Relaxed structures: Al2NP

A uniaxial stress strained Al2NP along [100]. Positive strain is tensile. Indices refer to the conventional cell of the ordered crystal (Cm). The atoms and the rest of the lattice relaxed, so that the only stress is the imposed one.

Al2NP (Cm), relaxed in TM (VASP):
{"group": "Cm", "cell": {"a": 11.39, "b": 3.454, "c": 6.031, "beta": 101.16}, "sites": [["Al", "2a", 0.0237, 0, 0.0552], ["Al", "2a", 0.2365, 0, 0.7892], ["Al", "2a", 0.2618, 0.5, 0.2137], ["Al", "2a", 0.4749, 0, 0.4506], ["N", "2a", 0.1969, 0, 0.0805], ["N", "2a", 0.432, 0.5, 0.2958], ["P", "2a", 0.1813, 0.5, 0.5413], ["P", "2a", 0.4429, 0, 0.8236]]}

Al2NP (Cm), -1% uniaxial strain along [100], relaxed in r2SCAN (VASP):
{"group": "Cm", "cell": {"a": 11.306, "b": 3.461, "c": 6.069, "beta": 100.65}, "sites": [["Al", "2a", 0.0223, 0, 0.0518], ["Al", "2a", 0.2365, 0, 0.7896], ["Al", "2a", 0.2613, 0.5, 0.2155], ["Al", "2a", 0.4757, 0, 0.451], ["N", "2a", 0.1964, 0, 0.0797], ["N", "2a", 0.4324, 0.5, 0.2952], ["P", "2a", 0.1822, 0.5, 0.5443], ["P", "2a", 0.4432, 0, 0.8228]]}

Al2NP (Cm), -1% uniaxial strain along [100], relaxed in PBEsol (Quantum ESPRESSO):
{"group": "Cm", "cell": {"a": 11.303, "b": 3.463, "c": 6.073, "beta": 100.76}, "sites": [["Al", "2a", 0.0228, 0, 0.0538], ["Al", "2a", 0.2359, 0, 0.7892], ["Al", "2a", 0.2614, 0.5, 0.2137], ["Al", "2a", 0.4749, 0, 0.4507], ["N", "2a", 0.1968, 0, 0.0806], ["N", "2a", 0.4325, 0.5, 0.296], ["P", "2a", 0.1823, 0.5, 0.5428], ["P", "2a", 0.4434, 0, 0.8231]]}

Al2NP (Cm), -1% uniaxial strain along [100], relaxed in TM (VASP):
{"group": "Cm", "cell": {"a": 11.276, "b": 3.454, "c": 6.053, "beta": 100.83}, "sites": [["Al", "2a", 0.023, 0, 0.0544], ["Al", "2a", 0.2359, 0, 0.7894], ["Al", "2a", 0.2614, 0.5, 0.2133], ["Al", "2a", 0.4747, 0, 0.4505], ["N", "2a", 0.1969, 0, 0.0809], ["N", "2a", 0.4324, 0.5, 0.296], ["P", "2a", 0.1822, 0.5, 0.5423], ["P", "2a", 0.4435, 0, 0.8233]]}

Al2NP (Cm), -2% uniaxial strain along [100], relaxed in r2SCAN (VASP):
{"group": "Cm", "cell": {"a": 11.191, "b": 3.462, "c": 6.089, "beta": 100.37}, "sites": [["Al", "2a", 0.0217, 0, 0.0513], ["Al", "2a", 0.2359, 0, 0.7897], ["Al", "2a", 0.2609, 0.5, 0.2151], ["Al", "2a", 0.4754, 0, 0.4508], ["N", "2a", 0.1965, 0, 0.0801], ["N", "2a", 0.4328, 0.5, 0.2954], ["P", "2a", 0.183, 0.5, 0.5451], ["P", "2a", 0.4438, 0, 0.8225]]}

Al2NP (Cm), -2% uniaxial strain along [100], relaxed in PBEsol (Quantum ESPRESSO):
{"group": "Cm", "cell": {"a": 11.189, "b": 3.463, "c": 6.095, "beta": 100.45}, "sites": [["Al", "2a", 0.0221, 0, 0.053], ["Al", "2a", 0.2352, 0, 0.7895], ["Al", "2a", 0.2609, 0.5, 0.2133], ["Al", "2a", 0.4747, 0, 0.4505], ["N", "2a", 0.1969, 0, 0.081], ["N", "2a", 0.4329, 0.5, 0.2961], ["P", "2a", 0.1832, 0.5, 0.5438], ["P", "2a", 0.444, 0, 0.8227]]}

Al2NP (Cm), -2% uniaxial strain along [100], relaxed in TM (VASP):
{"group": "Cm", "cell": {"a": 11.162, "b": 3.455, "c": 6.075, "beta": 100.53}, "sites": [["Al", "2a", 0.0223, 0, 0.0536], ["Al", "2a", 0.2352, 0, 0.7896], ["Al", "2a", 0.2609, 0.5, 0.213], ["Al", "2a", 0.4745, 0, 0.4502], ["N", "2a", 0.1971, 0, 0.0814], ["N", "2a", 0.4328, 0.5, 0.2962], ["P", "2a", 0.1832, 0.5, 0.5433], ["P", "2a", 0.4441, 0, 0.8228]]}

Al2NP (Cm), -3% uniaxial strain along [100], relaxed in r2SCAN (VASP):
{"group": "Cm", "cell": {"a": 11.077, "b": 3.463, "c": 6.109, "beta": 100.1}, "sites": [["Al", "2a", 0.021, 0, 0.0507], ["Al", "2a", 0.2353, 0, 0.7899], ["Al", "2a", 0.2604, 0.5, 0.2147], ["Al", "2a", 0.4752, 0, 0.4506], ["N", "2a", 0.1966, 0, 0.0804], ["N", "2a", 0.4331, 0.5, 0.2955], ["P", "2a", 0.184, 0.5, 0.546], ["P", "2a", 0.4444, 0, 0.8222]]}

Al2NP (Cm), -3% uniaxial strain along [100], relaxed in PBEsol (Quantum ESPRESSO):
{"group": "Cm", "cell": {"a": 11.075, "b": 3.464, "c": 6.117, "beta": 100.18}, "sites": [["Al", "2a", 0.0213, 0, 0.0522], ["Al", "2a", 0.2346, 0, 0.7898], ["Al", "2a", 0.2604, 0.5, 0.2131], ["Al", "2a", 0.4744, 0, 0.4501], ["N", "2a", 0.1971, 0, 0.0814], ["N", "2a", 0.4333, 0.5, 0.2963], ["P", "2a", 0.1842, 0.5, 0.5448], ["P", "2a", 0.4447, 0, 0.8222]]}

Al2NP (Cm), -3% uniaxial strain along [100], other dimensions held, relaxed in r2SCAN (VASP):
{"group": "Cm", "cell": {"a": 11.077, "b": 3.46, "c": 6.043, "beta": 100.63}, "sites": [["Al", "2a", 0.0217, 0, 0.0522], ["Al", "2a", 0.2355, 0, 0.7893], ["Al", "2a", 0.2604, 0.5, 0.214], ["Al", "2a", 0.4746, 0, 0.45], ["N", "2a", 0.1971, 0, 0.0809], ["N", "2a", 0.4329, 0.5, 0.2959], ["P", "2a", 0.1834, 0.5, 0.5448], ["P", "2a", 0.4444, 0, 0.8228]]}

Al2NP (Cm), -3% uniaxial strain along [100], other dimensions held, relaxed in PBEsol (Quantum ESPRESSO):
{"group": "Cm", "cell": {"a": 11.075, "b": 3.462, "c": 6.045, "beta": 100.75}, "sites": [["Al", "2a", 0.0222, 0, 0.0541], ["Al", "2a", 0.2348, 0, 0.7889], ["Al", "2a", 0.2605, 0.5, 0.2121], ["Al", "2a", 0.4738, 0, 0.4496], ["N", "2a", 0.1976, 0, 0.0819], ["N", "2a", 0.433, 0.5, 0.2969], ["P", "2a", 0.1835, 0.5, 0.5433], ["P", "2a", 0.4446, 0, 0.8231]]}

Al2NP (Cm), -3% uniaxial strain along [100], other dimensions held, relaxed in TM (VASP):
{"group": "Cm", "cell": {"a": 11.049, "b": 3.454, "c": 6.025, "beta": 100.83}, "sites": [["Al", "2a", 0.0224, 0, 0.0548], ["Al", "2a", 0.2347, 0, 0.789], ["Al", "2a", 0.2605, 0.5, 0.2116], ["Al", "2a", 0.4735, 0, 0.4494], ["N", "2a", 0.1977, 0, 0.0822], ["N", "2a", 0.433, 0.5, 0.297], ["P", "2a", 0.1835, 0.5, 0.5427], ["P", "2a", 0.4447, 0, 0.8233]]}
